Relaxed structures: Zr3TiO8

One point defect at a time was put into Zr3TiO8: O vacancy (3-fold site); Zr vacancy (8-fold site); Ti-on-Zr antisite (8-fold site). The perfect cell has 24 atoms. Its lattice was held, and the atoms relaxed.

Zr3TiO8 (I-42m), relaxed in r2SCAN (VASP):
{"group": "I-42m", "cell": {"a": 5.046, "c": 10.457}, "sites": [["O", "8i", 0.2076, 0.2076, 0.3431], ["O", "8i", 0.2225, 0.2225, 0.0918], ["Ti", "2a", 0, 0, 0], ["Zr", "2b", 0, 0, 0.5], ["Zr", "4d", 0, 0.5, 0.25]]}

A neutral O vacancy (3-fold site) in Zr3TiO8 (I-42m), 24-atom cell, relaxed in r2SCAN (VASP):
23
Lattice="-2.5232 -2.5232 5.2284 2.5232 2.5232 5.2284 -5.0464 5.0464 0" pbc="T T T"
Ti -0.041 0.041 0.068
O -3.6 3.6 1.639
Zr -2.487 0.051 2.577
Zr -0.051 2.487 2.577
Zr -5.069 2.553 2.644
Zr -2.553 5.069 2.644
O -4.03 1.041 3.511
O -1.041 4.03 3.511
O -1.045 -1.03 3.626
O 1.03 1.045 3.626
O -1.44 1.44 4.171
O -3.618 3.618 4.297
Zr -0.012 0.012 5.256
Ti -2.503 2.503 5.285
O -3.587 1.215 6.142
O -1.215 3.587 6.142
O -1.413 -1.348 6.241
O 1.348 1.413 6.241
O -3.913 3.913 6.825
O -1.052 1.052 6.875
O -3.95 3.95 9.494
O -1.148 1.148 9.609
Zr -2.557 2.557 10.395

A neutral Zr vacancy (8-fold site) in Zr3TiO8 (I-42m), 24-atom cell, spin-polarized, relaxed in r2SCAN (VASP):
{"group": "Amm2", "cell": {"a": 7.137, "b": 7.137, "c": 10.457}, "sites": [["O", "4c", 0.232, 0, 0.6482], ["O", "4c", 0.245, 0, 0.9058], ["O", "4c", 0.2784, 0, 0.3983], ["O", "4c", 0.3163, 0, 0.1685], ["O", "4d", 0, 0.1657, 0.1154], ["O", "4d", 0, 0.2275, 0.8505], ["O", "4e", 0.5, 0.2213, 0.8413], ["O", "4e", 0.5, 0.2265, 0.5871], ["Ti", "2a", 0, 0, 0.9676], ["Ti", "2b", 0.5, 0, 0.5055], ["Zr", "2b", 0.5, 0, 0.9983], ["Zr", "8f", 0.2458, 0.2401, 0.7497]]}

A neutral Ti-on-Zr antisite (8-fold site) in Zr3TiO8 (I-42m), 24-atom cell, relaxed in r2SCAN (VASP):
{"group": "Amm2", "cell": {"a": 7.137, "b": 7.137, "c": 10.457}, "sites": [["O", "4c", 0.1975, 0, 0.6565], ["O", "4c", 0.2217, 0, 0.9068], ["O", "4c", 0.2684, 0, 0.4147], ["O", "4c", 0.2885, 0, 0.1565], ["O", "4d", 0, 0.1987, 0.3426], ["O", "4d", 0, 0.2302, 0.0857], ["O", "4e", 0.5, 0.2123, 0.8446], ["O", "4e", 0.5, 0.221, 0.5933], ["Ti", "2a", 0, 0, 0.0008], ["Ti", "2a", 0, 0, 0.4988], ["Ti", "2b", 0.5, 0, 0.4988], ["Zr", "2b", 0.5, 0, 0.0008], ["Zr", "8f", 0.2473, 0.2483, 0.7499]]}

A neutral Ti-on-Zr antisite (8-fold site) in Zr3TiO8 (I-42m), 24-atom cell, relaxed in PBEsol (VASP):
{"group": "Amm2", "cell": {"a": 7.107, "b": 7.107, "c": 10.383}, "sites": [["O", "4c", 0.197, 0, 0.655], ["O", "4c", 0.2216, 0, 0.9055], ["O", "4c", 0.269, 0, 0.4132], ["O", "4c", 0.2882, 0, 0.1554], ["O", "4d", 0, 0.1984, 0.3443], ["O", "4d", 0, 0.2296, 0.0874], ["O", "4e", 0.5, 0.2124, 0.8455], ["O", "4e", 0.5, 0.2211, 0.5944], ["Ti", "2a", 0, 0, 0.0009], ["Ti", "2a", 0, 0, 0.4988], ["Ti", "2b", 0.5, 0, 0.4988], ["Zr", "2b", 0.5, 0, 0.0007], ["Zr", "8f", 0.2472, 0.2484, 0.7499]]}
